Trigonal Sc2NiVO6 from first principles

Sc2NiVO6 was built from Sc2TiVO6 (R3) by replacing Ti by Ni.

Structure relaxed by r2SCAN in our DFT code. Relaxed separately: PBEsol (our DFT code) and the machine-learned potential MACE-MPA-0.

Computing times, on virtual CPUs of a shared AMD EPYC server
Method | k-points | One run
r2SCAN (our DFT code) | 8×8×8 | 3.2 min on 1 CPU
r2SCAN (VASP) | 8×8×8 | not given
PBEsol (our DFT code) | 8×8×8 | 2.2 min on 1 CPU
r2SCAN+rVV10 (our DFT code) | 8×8×8 | 2.2 min on 1 CPU
HSE06 (VASP) | 5×5×5 | not given
MACE-MPA-0 | n/a | under 1 s on 1 CPU
PBEsol+DMFT (w2dynamics) | 8×8×8 | not given
One run is the wall time to compute the 10-atom cell from scratch, at fixed geometry with those k-points, plus any analysis of its bands, orbitals and charges, which differs between methods. DMFT's k-points and times are for primitive cells, which can have fewer atoms, and one run covers its bands and all the iterations of its loop.

r2SCAN tends to overstate a metal's moments. The density of states is a broadened average over interpolated bands, and can be 20% or more from the value at the Fermi level itself. Bulk Sc2NiVO6 was computed with parallel spins. At its relaxed geometry under PBEsol, one antiparallel start ends about 25 meV per magnetic atom higher, and no other order was tried. That test may not hold for r2SCAN, which finds much larger moments.

data_Sc2NiVO6
_symmetry_space_group_name_H-M 'R3'
_symmetry_Int_Tables_number 146
_cell_length_a 5.152
_cell_length_b 5.152
_cell_length_c 13.832
_cell_angle_alpha 90
_cell_angle_beta 90
_cell_angle_gamma 120
loop_
_atom_site_label
_atom_site_fract_x
_atom_site_fract_y
_atom_site_fract_z
O1 0.0492 0.3664 0.2736
O2 0.328 0.2939 0.1027
Sc1 0 0 0.9952
Sc2 0 0 0.4968
Ni1 0 0 0.2041
V1 0 0 0.704

Formation energy (eV/atom): r2SCAN gives −2.909
Spin moment per atom (μB): r2SCAN gives 0.30, PBEsol gives 0.10
Volume per atom (Å³): r2SCAN gives 10.60, MACE-MPA-0 gives 11.09
Bulk modulus (GPa): MACE-MPA-0 gives 177
Density of states at E_F (states/eV per atom): r2SCAN gives 0.42, PBEsol gives 0.42

It has no band gap in r2SCAN, and the states at the Fermi level are mainly V d. The hybrid HSE06 in our DFT code has no result, as its electronic state failed the program's own checks. Dynamical mean-field theory (PBEsol+DMFT in w2dynamics; U = 8.9 eV and J = 0.93 eV on Ni d; U = 5.8 eV and J = 0.64 eV on V d; a static U of 8 eV on O p) describes the paramagnet at 600 K. Such results depend on U and J, and a gap is typically 0.6 eV off. The paramagnet is an insulator, whose states are 78% Ni and V d just below the gap and 83% just above. It has a gap of about 0.6 eV and unscreened d moments of up to 1.8 μB.

At 0 K, MACE-MPA-0 finds no imaginary vibration in a supercell of 80 atoms.